Hexagonal ScI3O9 from first principles

ScI3O9 was built from AlI3O9 (P63) by replacing Al by Sc.

PBEsol: plane-wave DFT (our DFT code), gave the structure
HSE03: hybrid DFT (VASP), at the PBEsol geometry

Computing times, on virtual CPUs of a shared Intel Xeon (Granite Rapids) server
Method | k-points | One run
PBEsol (our DFT code) | 3×3×4 | 3.2 min on 1 CPU
r2SCAN (our DFT code) | 3×3×4 | 98 s on 2 CPUs
HSE03 (VASP) | 2×2×3 | not given
One run is the wall time to compute the 26-atom cell from scratch, at fixed geometry with those k-points, plus any analysis of its bands, orbitals and charges, which differs between methods.

Spin-orbit coupling is left out of the properties listed below, though the crystal holds I. The formation energy's elemental references include the I2 molecule. A review of the runs doubts the volume per atom, band gap and mean static permittivity from r2SCAN (our DFT code), as this method may have relaxed the cell to another structure than the given one.

Property | PBEsol | HSE03
Band gap (eV) | 3.27 | 4.43
Formation energy (eV/atom) | −1.076 | n/a
Volume per atom (Å³) | 15.29 | n/a
Mean static permittivity | 10.0 | n/a

In PBEsol the gap is indirect; the valence edge is mainly O p; the conduction edge is mainly I p and O p. The machine-learned potential SevenNet-0 disagrees on the volume per atom, giving 16.64 Å³. Local-orbital LDA in the program CP2K disagrees on the volume per atom, giving 14.15 Å³.

The measured band gap is 4.52 eV (Wu et al., 2022; one of 2 reports), while HSE03 gives 4.43 eV. The measured birefringence is 0.219 for light of 546 nm (Wu et al., 2022; one of 2 reports; its sign isn't given), while PBEsol gives −0.15. The birefringence is the long-wavelength limit, from the principal electronic permittivities. Rounding and the k-mesh leave differences under about 0.005 unresolved. In tests on known crystals, it was typically within 20% of the measured value, but one in four was off by 50% or more.

At 0 K, PBEsol finds no imaginary vibration at the zone centre.

data_ScI3O9
_symmetry_space_group_name_H-M 'P63'
_symmetry_Int_Tables_number 173
_cell_length_a 9.486
_cell_length_b 9.486
_cell_length_c 5.101
_cell_angle_alpha 90
_cell_angle_beta 90
_cell_angle_gamma 120
loop_
_atom_site_label
_atom_site_fract_x
_atom_site_fract_y
_atom_site_fract_z
O1 0.5808 0.1243 0.3779
O2 0.2836 0.4651 0.3413
O3 0.2304 0.1554 0.4439
Sc1 0.3333 0.6667 0.1084
I1 0.3406 0.3171 0.2137